Relaxed structures: Ir2Ag5

In Ir2Ag5, every Ag atom was replaced by Cu, Au or Hg. Each began in the structure of Ir2Ag5, and the atoms and the lattice relaxed within its symmetry.

Ir2Ag5 (C2/m), relaxed in vdW-DF3-opt2 (Quantum ESPRESSO):
{"group": "C2/m", "cell": {"a": 9.351, "b": 3.951, "c": 6.251, "beta": 95.7}, "sites": [["Ag", "2a", 0, 0, 0], ["Ag", "4i", 0.0623, 0.5, 0.7147], ["Ag", "4i", 0.1506, 0, 0.4299], ["Ir", "4i", 0.2236, 0.5, 0.1188]]}

Ir2Ag5 (C2/m), relaxed in r2SCAN+SOC (our DFT code):
{"group": "C2/m", "cell": {"a": 9.407, "b": 3.945, "c": 6.254, "beta": 95.56}, "sites": [["Ag", "2a", 0, 0, 0], ["Ag", "4i", 0.0614, 0.5, 0.7141], ["Ag", "4i", 0.1515, 0, 0.4296], ["Ir", "4i", 0.2245, 0.5, 0.1164]]}

Ir2Ag5 (C2/m), relaxed in HISS (our DFT code):
{"group": "C2/m", "cell": {"a": 9.495, "b": 3.932, "c": 6.309, "beta": 95.78}, "sites": [["Ag", "2a", 0, 0, 0], ["Ag", "4i", 0.0605, 0.5, 0.7156], ["Ag", "4i", 0.1527, 0, 0.4303], ["Ir", "4i", 0.2267, 0.5, 0.109]]}

Ir2Ag5 (C2/m), relaxed in BLYP (SIESTA):
{"group": "C2/m", "cell": {"a": 9.701, "b": 4.154, "c": 6.24, "beta": 94.03}, "sites": [["Ag", "2a", 0, 0, 0], ["Ag", "4i", 0.0591, 0.5, 0.7153], ["Ag", "4i", 0.1535, 0, 0.4304], ["Ir", "4i", 0.2261, 0.5, 0.1136]]}

Ir2Cu5 (C2/m), relaxed in PBEsol (our DFT code):
{"group": "C2/m", "cell": {"a": 8.24, "b": 3.685, "c": 5.702, "beta": 97.29}, "sites": [["Cu", "2a", 0, 0, 0], ["Cu", "4i", 0.069, 0.5, 0.7079], ["Cu", "4i", 0.1415, 0, 0.434], ["Ir", "4i", 0.2138, 0.5, 0.1447]]}

Ir2Cu5 (C2/m), relaxed in HISS (our DFT code):
{"group": "C2/m", "cell": {"a": 8.414, "b": 3.653, "c": 5.78, "beta": 97.06}, "sites": [["Cu", "2a", 0, 0, 0], ["Cu", "4i", 0.0652, 0.5, 0.7129], ["Cu", "4i", 0.1435, 0, 0.4386], ["Ir", "4i", 0.2166, 0.5, 0.1405]]}

Ir2Au5 (C2/m), relaxed in PBEsol (our DFT code):
{"group": "C2/m", "cell": {"a": 9.117, "b": 3.919, "c": 6.388, "beta": 97.11}, "sites": [["Au", "2a", 0, 0, 0], ["Au", "4i", 0.0663, 0.5, 0.715], ["Au", "4i", 0.1489, 0, 0.4267], ["Ir", "4i", 0.2206, 0.5, 0.124]]}

Ir2Au5 (C2/m), relaxed in HISS (our DFT code):
{"group": "C2/m", "cell": {"a": 9.116, "b": 3.983, "c": 6.395, "beta": 97.05}, "sites": [["Au", "2a", 0, 0, 0], ["Au", "4i", 0.0635, 0.5, 0.7157], ["Au", "4i", 0.1502, 0, 0.4283], ["Ir", "4i", 0.2245, 0.5, 0.1188]]}

Ir2Hg5 (C2/m), relaxed in PBEsol (our DFT code):
{"group": "C2/m", "cell": {"a": 13.023, "b": 4.492, "c": 5.339, "beta": 103.46}, "sites": [["Hg", "2a", 0, 0, 0], ["Hg", "4i", 0.0835, 0.5, 0.7212], ["Hg", "4i", 0.1748, 0, 0.4552], ["Ir", "4i", 0.2052, 0, 0.9731]]}

Ir2Hg5 (C2/m), relaxed in vdW-DF3-opt2 (Quantum ESPRESSO):
{"group": "C2/m", "cell": {"a": 13.198, "b": 4.539, "c": 5.391, "beta": 103.66}, "sites": [["Hg", "2a", 0, 0, 0], ["Hg", "4i", 0.0829, 0.5, 0.7234], ["Hg", "4i", 0.1753, 0, 0.4567], ["Ir", "4i", 0.2053, 0, 0.9745]]}

Ir2Hg5 (C2/m), relaxed in r2SCAN+SOC (our DFT code):
{"group": "C2/m", "cell": {"a": 13.137, "b": 4.528, "c": 5.36, "beta": 104.06}, "sites": [["Hg", "2a", 0, 0, 0], ["Hg", "4i", 0.0836, 0.5, 0.7213], ["Hg", "4i", 0.1751, 0, 0.4567], ["Ir", "4i", 0.2049, 0, 0.9744]]}

Ir2Hg5 (C2/m), relaxed in HSE06 (our DFT code):
{"group": "C2/m", "cell": {"a": 13.123, "b": 4.555, "c": 5.377, "beta": 103.84}, "sites": [["Hg", "2a", 0, 0, 0], ["Hg", "4i", 0.0852, 0.5, 0.7226], ["Hg", "4i", 0.176, 0, 0.4585], ["Ir", "4i", 0.2051, 0, 0.9764]]}

Ir2Hg5 (C2/m), relaxed in HISS (our DFT code):
{"group": "C2/m", "cell": {"a": 13.035, "b": 4.542, "c": 5.368, "beta": 103.77}, "sites": [["Hg", "2a", 0, 0, 0], ["Hg", "4i", 0.0852, 0.5, 0.7223], ["Hg", "4i", 0.1763, 0, 0.4588], ["Ir", "4i", 0.2053, 0, 0.9766]]}

Ir2Hg5 (C2/m), held on the lattice of Ir2Ag5, relaxed in r2SCAN (our DFT code):
{"group": "C2/m", "cell": {"a": 9.423, "b": 3.95, "c": 6.24, "beta": 95.47}, "sites": [["Hg", "2a", 0, 0, 0], ["Hg", "4i", 0.0748, 0.5, 0.7188], ["Hg", "4i", 0.1472, 0, 0.4229], ["Ir", "4i", 0.2135, 0.5, 0.1304]]}

Ir2Hg5 (C2/m), held on the lattice of Ir2Ag5, relaxed in PBEsol (our DFT code):
{"group": "C2/m", "cell": {"a": 9.251, "b": 3.915, "c": 6.204, "beta": 95.79}, "sites": [["Hg", "2a", 0, 0, 0], ["Hg", "4i", 0.0748, 0.5, 0.7189], ["Hg", "4i", 0.1463, 0, 0.424], ["Ir", "4i", 0.2135, 0.5, 0.1323]]}

Ir2Hg5 (C2/m), held on the lattice of Ir2Ag5, relaxed in HISS (our DFT code):
{"group": "C2/m", "cell": {"a": 9.495, "b": 3.932, "c": 6.31, "beta": 95.78}, "sites": [["Hg", "2a", 0, 0, 0], ["Hg", "4i", 0.0799, 0.5, 0.7219], ["Hg", "4i", 0.1449, 0, 0.4212], ["Ir", "4i", 0.2124, 0.5, 0.1344]]}
